Relaxed structures: Si2GeSn

Biaxial strain was applied to Si2GeSn in the (001) plane. Positive strain is tensile. The atoms and the rest of the lattice relaxed, so that the only stress is the imposed one.

Si2GeSn (P-4m2), relaxed in WC (SIESTA):
{"group": "P-4m2", "cell": {"a": 4.105, "c": 5.827}, "sites": [["Ge", "1c", 0.5, 0.5, 0.5], ["Si", "2g", 0, 0.5, 0.268], ["Sn", "1a", 0, 0, 0]]}

Si2GeSn (P-4m2), -2% biaxial strain in the (001) plane, relaxed in PBEsol (Quantum ESPRESSO):
{"group": "P-4m2", "cell": {"a": 3.993, "c": 5.883}, "sites": [["Ge", "1c", 0.5, 0.5, 0.5], ["Si", "2g", 0, 0.5, 0.2691], ["Sn", "1a", 0, 0, 0]]}

Si2GeSn (P-4m2), -2% biaxial strain in the (001) plane, relaxed in LDA (GPAW):
{"group": "P-4m2", "cell": {"a": 3.965, "c": 5.84}, "sites": [["Ge", "1c", 0.5, 0.5, 0.5], ["Si", "2g", 0, 0.5, 0.2681], ["Sn", "1a", 0, 0, 0]]}

Si2GeSn (P-4m2), -2% biaxial strain in the (001) plane, relaxed in WC (SIESTA):
{"group": "P-4m2", "cell": {"a": 4.023, "c": 5.92}, "sites": [["Ge", "1c", 0.5, 0.5, 0.5], ["Si", "2g", 0, 0.5, 0.2683], ["Sn", "1a", 0, 0, 0]]}

Si2GeSn (P-4m2), -1% biaxial strain in the (001) plane, relaxed in PBEsol (Quantum ESPRESSO):
{"group": "P-4m2", "cell": {"a": 4.034, "c": 5.836}, "sites": [["Ge", "1c", 0.5, 0.5, 0.5], ["Si", "2g", 0, 0.5, 0.269], ["Sn", "1a", 0, 0, 0]]}

Si2GeSn (P-4m2), -1% biaxial strain in the (001) plane, relaxed in LDA (GPAW):
{"group": "P-4m2", "cell": {"a": 4.006, "c": 5.793}, "sites": [["Ge", "1c", 0.5, 0.5, 0.5], ["Si", "2g", 0, 0.5, 0.268], ["Sn", "1a", 0, 0, 0]]}

Si2GeSn (P-4m2), -1% biaxial strain in the (001) plane, relaxed in WC (SIESTA):
{"group": "P-4m2", "cell": {"a": 4.064, "c": 5.874}, "sites": [["Ge", "1c", 0.5, 0.5, 0.5], ["Si", "2g", 0, 0.5, 0.2681], ["Sn", "1a", 0, 0, 0]]}

Si2GeSn (P-4m2), +1% biaxial strain in the (001) plane, relaxed in PBEsol (Quantum ESPRESSO):
{"group": "P-4m2", "cell": {"a": 4.115, "c": 5.741}, "sites": [["Ge", "1c", 0.5, 0.5, 0.5], ["Si", "2g", 0, 0.5, 0.2688], ["Sn", "1a", 0, 0, 0]]}

Si2GeSn (P-4m2), +1% biaxial strain in the (001) plane, relaxed in LDA (GPAW):
{"group": "P-4m2", "cell": {"a": 4.087, "c": 5.697}, "sites": [["Ge", "1c", 0.5, 0.5, 0.5], ["Si", "2g", 0, 0.5, 0.2678], ["Sn", "1a", 0, 0, 0]]}

Si2GeSn (P-4m2), +1% biaxial strain in the (001) plane, relaxed in WC (SIESTA):
{"group": "P-4m2", "cell": {"a": 4.146, "c": 5.78}, "sites": [["Ge", "1c", 0.5, 0.5, 0.5], ["Si", "2g", 0, 0.5, 0.2679], ["Sn", "1a", 0, 0, 0]]}

Si2GeSn (P-4m2), +2% biaxial strain in the (001) plane, relaxed in PBEsol (Quantum ESPRESSO):
{"group": "P-4m2", "cell": {"a": 4.156, "c": 5.691}, "sites": [["Ge", "1c", 0.5, 0.5, 0.5], ["Si", "2g", 0, 0.5, 0.2687], ["Sn", "1a", 0, 0, 0]]}

Si2GeSn (P-4m2), +2% biaxial strain in the (001) plane, relaxed in LDA (GPAW):
{"group": "P-4m2", "cell": {"a": 4.127, "c": 5.646}, "sites": [["Ge", "1c", 0.5, 0.5, 0.5], ["Si", "2g", 0, 0.5, 0.2678], ["Sn", "1a", 0, 0, 0]]}

Si2GeSn (P-4m2), +2% biaxial strain in the (001) plane, relaxed in r2SCAN (GPAW):
{"group": "P-4m2", "cell": {"a": 4.167, "c": 5.717}, "sites": [["Ge", "1c", 0.5, 0.5, 0.5], ["Si", "2g", 0, 0.5, 0.2677], ["Sn", "1a", 0, 0, 0]]}

Si2GeSn (P-4m2), +2% biaxial strain in the (001) plane, relaxed in WC (SIESTA):
{"group": "P-4m2", "cell": {"a": 4.187, "c": 5.73}, "sites": [["Ge", "1c", 0.5, 0.5, 0.5], ["Si", "2g", 0, 0.5, 0.2678], ["Sn", "1a", 0, 0, 0]]}

Si2GeSn (P-4m2), +2% biaxial strain in the (001) plane, other dimensions held, relaxed in PBEsol (Quantum ESPRESSO):
{"group": "P-4m2", "cell": {"a": 4.156, "c": 5.789}, "sites": [["Ge", "1c", 0.5, 0.5, 0.5], ["Si", "2g", 0, 0.5, 0.2683], ["Sn", "1a", 0, 0, 0]]}

Si2GeSn (P-4m2), +2% biaxial strain in the (001) plane, other dimensions held, relaxed in LDA (GPAW):
{"group": "P-4m2", "cell": {"a": 4.127, "c": 5.746}, "sites": [["Ge", "1c", 0.5, 0.5, 0.5], ["Si", "2g", 0, 0.5, 0.2674], ["Sn", "1a", 0, 0, 0]]}

Si2GeSn (P-4m2), +2% biaxial strain in the (001) plane, other dimensions held, relaxed in WC (SIESTA):
{"group": "P-4m2", "cell": {"a": 4.187, "c": 5.827}, "sites": [["Ge", "1c", 0.5, 0.5, 0.5], ["Si", "2g", 0, 0.5, 0.2675], ["Sn", "1a", 0, 0, 0]]}
